Relaxed structures: KLiSe

In KLiSe, a fraction x of the Se atoms was replaced by S. Every composition used one cell of 12 atoms with 4 of these sites, and the atoms and the lattice relaxed.

KLiSe (P4/nmm), relaxed in vdW-DF-cx (SIESTA):
{"group": "P4/nmm", "origin": 2, "cell": {"a": 4.5, "c": 7.244}, "sites": [["K", "2c", 0.25, 0.25, 0.3395], ["Li", "2a", 0.25, 0.75, 0], ["Se", "2c", 0.25, 0.25, 0.8036]]}

K2Li2SeS (Imma), relaxed in LDA (GPAW):
{"group": "Imma", "cell": {"a": 6.064, "b": 6.079, "c": 13.803}, "sites": [["K", "4e", 0, 0.25, 0.0813], ["K", "4e", 0, 0.25, 0.5782], ["Li", "8g", 0.25, 0.0101, 0.25], ["S", "4e", 0, 0.25, 0.344], ["Se", "4e", 0, 0.25, 0.8486]]}

K2Li2SeS (Imma), relaxed in vdW-DF-cx (SIESTA):
{"group": "Imma", "cell": {"a": 6.233, "b": 6.247, "c": 14.201}, "sites": [["K", "4e", 0, 0.25, 0.0781], ["K", "4e", 0, 0.25, 0.5815], ["Li", "8g", 0.25, 0.0094, 0.75], ["S", "4e", 0, 0.25, 0.8443], ["Se", "4e", 0, 0.25, 0.3493]]}

KLiS (P4/nmm), relaxed in vdW-DF-cx (SIESTA):
{"group": "P4/nmm", "origin": 2, "cell": {"a": 4.313, "c": 6.965}, "sites": [["K", "2c", 0.25, 0.25, 0.3416], ["Li", "2a", 0.25, 0.75, 0], ["S", "2c", 0.25, 0.25, 0.808]]}
